Relaxed structures: CaI2

One point defect at a time was put into CaI2: Ca vacancy; I vacancy; Ca interstitial. The perfect cell has 36 atoms. Its lattice was held, and the atoms relaxed.

CaI2 (R-3m), relaxed in r2SCAN+rVV10:
{"group": "R-3m", "cell": {"a": 4.473, "c": 21.005}, "sites": [["Ca", "3a", 0, 0, 0], ["I", "6c", 0, 0, 0.2491]]}

A neutral Ca vacancy in CaI2 (R-3m), 36-atom cell, spin-polarized, relaxed in r2SCAN+D3(BJ):
{"group": "C2/m", "cell": {"a": 19.106, "b": 13.431, "c": 14.307, "beta": 127.03}, "sites": [["Ca", "2d", 0, 0.5, 0.5], ["Ca", "4g", 0, 0.3336, 0], ["Ca", "4h", 0, 0.1665, 0.5], ["Ca", "4i", 0.2491, 0, 0.7487], ["Ca", "8j", 0.25, 0.3331, 0.7513], ["I", "4i", 0.0617, 0, 0.688], ["I", "4i", 0.0633, 0.5, 0.1893], ["I", "4i", 0.1796, 0, 0.0625], ["I", "4i", 0.187, 0.5, 0.5624], ["I", "8j", 0.0615, 0.3329, 0.6885], ["I", "8j", 0.0622, 0.1628, 0.1788], ["I", "8j", 0.1872, 0.1671, 0.5609], ["I", "8j", 0.1887, 0.3356, 0.0616]]}

A neutral Ca vacancy in CaI2 (R-3m), 36-atom cell, spin-polarized, relaxed in rVV10:
{"group": "C2/m", "cell": {"a": 18.975, "b": 13.45, "c": 14.116, "beta": 126.43}, "sites": [["Ca", "2d", 0, 0.5, 0.5], ["Ca", "4g", 0, 0.3314, 0], ["Ca", "4h", 0, 0.1668, 0.5], ["Ca", "4i", 0.2492, 0, 0.7483], ["Ca", "8j", 0.248, 0.1656, 0.2469], ["I", "4i", 0.0612, 0, 0.6907], ["I", "4i", 0.0623, 0.5, 0.1909], ["I", "4i", 0.1809, 0, 0.0573], ["I", "4i", 0.1876, 0.5, 0.5592], ["I", "8j", 0.0609, 0.1627, 0.1838], ["I", "8j", 0.0617, 0.333, 0.6919], ["I", "8j", 0.1879, 0.1678, 0.5582], ["I", "8j", 0.1894, 0.3356, 0.0589]]}

A neutral Ca vacancy in CaI2 (R-3m), 36-atom cell, spin-polarized, relaxed in r2SCAN+rVV10:
{"group": "C2/m", "cell": {"a": 19.049, "b": 13.421, "c": 14.239, "beta": 126.87}, "sites": [["Ca", "2d", 0, 0.5, 0.5], ["Ca", "4g", 0, 0.3333, 0], ["Ca", "4h", 0, 0.1665, 0.5], ["Ca", "4i", 0.2492, 0, 0.7486], ["Ca", "8j", 0.2499, 0.1669, 0.2487], ["I", "4i", 0.0617, 0, 0.6887], ["I", "4i", 0.0631, 0.5, 0.1896], ["I", "4i", 0.1789, 0, 0.0616], ["I", "4i", 0.1871, 0.5, 0.5617], ["I", "8j", 0.0615, 0.3329, 0.6891], ["I", "8j", 0.062, 0.1623, 0.1795], ["I", "8j", 0.1872, 0.1671, 0.5601], ["I", "8j", 0.1889, 0.3356, 0.0612]]}

A neutral I vacancy in CaI2 (R-3m), 36-atom cell, spin-polarized, relaxed in r2SCAN+D3(BJ):
35
Lattice="-6.7155 6.462 -7.036 -6.7155 -6.462 7.036 -6.7155 9.0467 7.036" pbc="T T T"
I -8.931 2.641 -1.762
I -4.499 2.641 -1.762
I -11.148 6.458 -1.76
Ca -8.942 0.028 -0.005
Ca -4.489 0.028 -0.005
Ca -11.197 3.875 0.01
Ca -6.715 4.001 0.007
Ca -8.857 7.693 0.009
Ca -11.174 11.61 -0.006
I -6.715 1.35 1.748
I -11.159 9.018 1.74
I -11.206 1.279 1.769
I -2.225 1.279 1.769
I -13.431 5.178 1.766
I -8.983 5.153 1.812
I -4.448 5.153 1.812
I -13.431 12.909 1.756
I -6.715 -3.876 5.271
I -8.999 -0.004 5.276
I -15.634 3.825 5.274
I -11.228 3.825 5.274
I -6.715 3.877 5.266
I -17.889 7.749 5.269
I -8.972 7.749 5.269
I -13.431 7.765 5.263
Ca -8.95 -2.587 7.046
Ca -11.29 1.231 7.045
Ca -6.715 1.29 7.024
Ca -8.972 5.149 7.03
Ca -13.431 5.178 7.038
Ca -6.715 9.03 7.019
I -13.431 2.617 8.841
I -8.988 2.556 8.776
I -15.668 6.478 8.792
I -11.194 6.478 8.792

A neutral I vacancy in CaI2 (R-3m), 36-atom cell, spin-polarized, relaxed in rVV10:
35
Lattice="-6.7252 6.4713 -6.9382 -6.7252 -6.4713 6.9382 -6.7252 9.0598 6.9382" pbc="T T T"
I -8.954 2.633 -1.79
I -4.496 2.633 -1.79
I -11.174 6.463 -1.79
Ca -8.957 0.027 0.002
Ca -4.493 0.027 0.002
Ca -11.215 3.879 0.011
Ca -6.725 4.001 -0.018
Ca -8.875 7.707 -0.013
Ca -11.192 11.63 0.005
I -11.224 1.282 1.802
I -2.226 1.282 1.802
I -6.725 1.36 1.769
I -13.45 5.187 1.79
I -8.988 5.164 1.819
I -4.463 5.164 1.819
I -11.17 9.027 1.762
I -13.45 12.933 1.795
I -9.001 -0.008 5.148
I -15.665 3.842 5.148
I -11.236 3.842 5.148
I -13.45 7.782 5.143
I -6.725 -3.887 5.152
I -6.725 3.889 5.152
I -17.918 7.76 5.155
I -8.983 7.76 5.155
Ca -8.961 -2.592 6.949
Ca -11.301 1.235 6.925
Ca -6.725 1.294 6.927
Ca -13.45 5.186 6.934
Ca -8.983 5.159 6.943
Ca -6.725 9.043 6.931
I -13.45 2.611 8.749
I -9.006 2.556 8.7
I -15.685 6.485 8.722
I -11.216 6.485 8.722

A neutral I vacancy in CaI2 (R-3m), 36-atom cell, spin-polarized, relaxed in r2SCAN+rVV10:
35
Lattice="-6.7103 6.4569 -7.0015 -6.7103 -6.4569 7.0015 -6.7103 9.0397 7.0015" pbc="T T T"
I -8.93 2.631 -1.765
I -4.49 2.631 -1.765
I -11.146 6.452 -1.763
Ca -8.936 0.027 -0.003
Ca -4.484 0.027 -0.003
Ca -11.189 3.872 0.01
Ca -6.71 3.993 -0.006
Ca -8.854 7.69 0
Ca -11.166 11.603 0.001
I -6.71 1.353 1.746
I -11.148 9.009 1.741
I -11.197 1.279 1.772
I -2.224 1.279 1.772
I -8.972 5.15 1.805
I -4.449 5.15 1.805
I -13.421 5.173 1.769
I -13.42 12.901 1.763
I -6.71 -3.875 5.237
I -8.985 -0.005 5.238
I -15.627 3.831 5.238
I -11.214 3.831 5.238
I -6.71 3.876 5.236
I -17.877 7.741 5.237
I -8.964 7.741 5.237
I -13.421 7.759 5.229
Ca -8.942 -2.585 7.012
Ca -11.276 1.233 7.001
Ca -6.71 1.29 6.991
Ca -8.964 5.146 7.002
Ca -13.421 5.174 7.003
Ca -6.71 9.024 6.988
I -8.983 2.552 8.743
I -13.42 2.611 8.801
I -15.654 6.473 8.762
I -11.187 6.473 8.762

A neutral Ca interstitial in CaI2 (R-3m), 36-atom cell, spin-polarized, relaxed in r2SCAN+D3(BJ):
{"group": "C2/m", "cell": {"a": 19.106, "b": 13.431, "c": 14.307, "beta": 127.03}, "sites": [["Ca", "2a", 0, 0, 0], ["Ca", "4i", 0.1217, 0.5, 0.8756], ["Ca", "4i", 0.1252, 0, 0.3807], ["Ca", "8j", 0.1261, 0.3365, 0.3797], ["Ca", "8j", 0.1269, 0.1684, 0.8723], ["I", "4i", 0.0637, 0, 0.687], ["I", "4i", 0.0659, 0.5, 0.1895], ["I", "4i", 0.1884, 0, 0.0644], ["I", "4i", 0.1917, 0.5, 0.57], ["I", "8j", 0.0622, 0.3356, 0.6857], ["I", "8j", 0.0631, 0.1674, 0.1872], ["I", "8j", 0.1847, 0.3315, 0.0618], ["I", "8j", 0.1882, 0.1681, 0.5649]]}

A neutral Ca interstitial in CaI2 (R-3m), 36-atom cell, spin-polarized, relaxed in rVV10:
{"group": "C2/m", "cell": {"a": 18.975, "b": 13.45, "c": 14.116, "beta": 126.43}, "sites": [["Ca", "2a", 0, 0, 0], ["Ca", "4i", 0.1203, 0.5, 0.8758], ["Ca", "4i", 0.1247, 0, 0.3825], ["Ca", "8j", 0.1265, 0.3371, 0.3817], ["Ca", "8j", 0.1273, 0.1687, 0.8706], ["I", "4i", 0.0649, 0, 0.6829], ["I", "4i", 0.0678, 0.5, 0.188], ["I", "4i", 0.1897, 0, 0.066], ["I", "4i", 0.1928, 0.5, 0.575], ["I", "8j", 0.0628, 0.3365, 0.6822], ["I", "8j", 0.0639, 0.1686, 0.1874], ["I", "8j", 0.1831, 0.3307, 0.0639], ["I", "8j", 0.1884, 0.1684, 0.5693]]}

A neutral Ca interstitial in CaI2 (R-3m), 36-atom cell, spin-polarized, relaxed in r2SCAN+rVV10:
{"group": "C2/m", "cell": {"a": 19.049, "b": 13.421, "c": 14.239, "beta": 126.87}, "sites": [["Ca", "2a", 0, 0, 0], ["Ca", "4i", 0.1214, 0.5, 0.8755], ["Ca", "4i", 0.1251, 0, 0.381], ["Ca", "8j", 0.1262, 0.3365, 0.3801], ["Ca", "8j", 0.1268, 0.1684, 0.8719], ["I", "4i", 0.0639, 0, 0.6861], ["I", "4i", 0.0663, 0.5, 0.1892], ["I", "4i", 0.1886, 0, 0.0647], ["I", "4i", 0.1918, 0.5, 0.5709], ["I", "8j", 0.0623, 0.3357, 0.685], ["I", "8j", 0.0633, 0.1676, 0.1872], ["I", "8j", 0.1844, 0.3314, 0.0622], ["I", "8j", 0.1882, 0.1682, 0.5658]]}
